Relaxed structures: ZrSiC2

In ZrSiC2, every Zr atom was replaced by Ti, Nb or Hf. Each began in the structure of ZrSiC2, and the atoms and the lattice relaxed within its symmetry.

TiSiC2 (P63mc), held on the lattice of ZrSiC2, relaxed in PBEsol (VASP):
{"group": "P6_3mc", "cell": {"a": 3.354, "c": 10.837}, "sites": [["C", "2a", 0, 0, 0.49], ["C", "2b", "1/3", "2/3", 0.2561], ["Si", "2b", "1/3", "2/3", 0.4362], ["Ti", "2a", 0, 0, 0.1936]]}
